Computed properties of BaBi2As (C2/m)

This crystal was built from BaAs3 (C2/m) by replacing 66.7% of the As by Bi in an ordered pattern.

We optimised the atoms and lattice with plane-wave r2SCAN in VASP, keeping the symmetry. We then ran the hybrid HSE06 (VASP) on the result. For comparison we relaxed it with PBEsol (VASP) and the machine-learned potential MACE-MPA-0.

Computing times, on virtual CPUs of a shared Intel Xeon server
Method | k-points | One run
r2SCAN (VASP) | 6×6×7 | not given
r2SCAN (GPAW) | 6×6×7 | 5.8 min on 8 CPUs
PBEsol (VASP) | 6×6×7 | not given
revTPSS (VASP) | 6×6×7 | not given
HSE06 (VASP) | 6×6×6 | not given
MACE-MPA-0 | n/a | under 1 s on 1 CPU
One run is the wall time to compute the 8-atom cell from scratch, at fixed geometry with those k-points, plus any analysis of its bands, orbitals and charges, which differs between methods. HSE06 (VASP) takes its exact exchange from every second k-point along each axis.

HSE06 tends to make a metal's bands too wide and its moments too large, so a GGA is often nearer to measurement. The density of states is a broadened average over interpolated bands, and can be 20% or more from the value at the Fermi level itself.

The crystal is monoclinic (C2/m). Its primitive cell in extended XYZ format, in Å:
8
Lattice="-2.2518 -4.2634 -5.0765 -2.2518 4.2634 -5.0765 6.5456 0 0.0364" pbc="T T T"
As -1.021 0 -5.195
As 3.063 0 -4.922
Bi 2.406 -2.349 -6.267
Bi -0.364 2.349 -3.85
Bi -0.364 -2.349 -3.85
Bi 2.406 2.349 -6.267
Ba 1.382 0 -1.848
Ba 0.66 0 -8.268

At 0 K, MACE-MPA-0 finds a vibration that is very soft or unstable. Its r2SCAN energy of mixing from BaAs3 and BaBi3 in the C2/m structure is +67 meV/atom.

Property | Method and value
Formation energy (eV/atom) | r2SCAN gives −0.582, PBEsol gives −0.480, MACE-MPA-0 gives −0.456
Volume per atom (Å³) | r2SCAN gives 35.33, PBEsol gives 33.34, MACE-MPA-0 gives 35.51
Bulk modulus (GPa) | MACE-MPA-0 gives 29
Density of states within 0.4 eV of E_F (states/eV per atom) | r2SCAN gives 0.24, HSE06 gives 0.18, PBEsol gives 0.31

It has no band gap in r2SCAN. It has none in HSE06 either.